Crystal record: Ag3Hg2In3Te2Se6 (P1)

Ag3Hg2In3Te2Se6 was modelled from Ag3Hg2In3Te8 (P-4) by replacing 75% of the Te by Se in an ordered pattern.

Our DFT code relaxed the cell in r2SCAN, with our DFT code's soft PAW datasets, plane waves to 500 eV, Gaussian smearing of 0.02 eV. A copy was also relaxed with the hybrid HSE06 (our DFT code) and PBEsol (our DFT code).

Computing times, on virtual CPUs of a shared AMD EPYC server
Method | k-points | One run
r2SCAN (our DFT code) | 4×4×2 | 1.8 min on 2 CPUs
r2SCAN (VASP) | 4×4×2 | not given
PBEsol (our DFT code) | 4×4×2 | 2.2 min on 1 CPU
r2SCAN+D4 (our DFT code) | 4×4×2 | 61 s on 2 CPUs
rMS-RPBEl (VASP) | 4×4×2 | not given
HSE06 (our DFT code) | 3×3×2 | 1.8 min on 4 CPUs
HISS (our DFT code) | 3×3×2 | 2 min on 4 CPUs
One run is the wall time to compute the 16-atom cell from scratch, at fixed geometry with those k-points, plus any analysis of its bands, orbitals and charges, which differs between methods. Semilocal runs correct the energies, forces and stresses of HSE06 (our DFT code) and HISS (our DFT code) for a coarse k-mesh, and a single run's time leaves them out.

Spin-orbit coupling is left out of the properties listed below, though the crystal holds Hg and Te. The HSE06 k-mesh is coarse, which can put its gap about 0.1 eV off.

Method | Band gap (eV) | Formation energy (eV/atom) | Volume per atom (Å³) | Harmonic-mean electron mass (m_e)
r2SCAN | 0.10 | −0.421 | 29.81 | n/a
HSE06 | 0.56 | −0.454 | 29.97 | 0.063
PBEsol | 0.00 | −0.288 | 29.00 | n/a

The r2SCAN gap is so narrow that the bands may be crossed or inverted. The hybrid HISS in our DFT code disagrees on the band gap, giving 0.95 eV.

At 0 K, the machine-learned potential PET-MAD-S 1.6 finds no imaginary vibration in a supercell of 64 atoms. Its r2SCAN energy of mixing from Ag3Hg2In3Te8 and Ag3Hg2In3Se8 in the P-4 structure is +8 meV/atom.

The crystal is triclinic (P1). Its primitive cell in extended XYZ format, in Å:
16
Lattice="6.2729 0.0027 0.0121 0.0027 6.2264 -0.0181 0.0242 -0.036 12.2135" pbc="T T T"
Ag 6.213 0.184 0.146
Ag 6.127 2.886 2.884
Ag 3.218 0.057 9.161
In 3.206 3.14 0.009
In 6.246 3.071 9.144
In 3.218 -0.002 3.018
Se 1.741 1.562 1.515
Se 4.728 4.682 1.5
Se 4.747 1.586 10.709
Se 4.706 4.611 7.688
Se 4.712 1.455 4.583
Se 1.552 1.552 7.697
Te 1.551 4.733 10.716
Te 1.483 4.576 4.429
Hg 0.036 6.183 6.188
Hg 3.158 3.082 6.091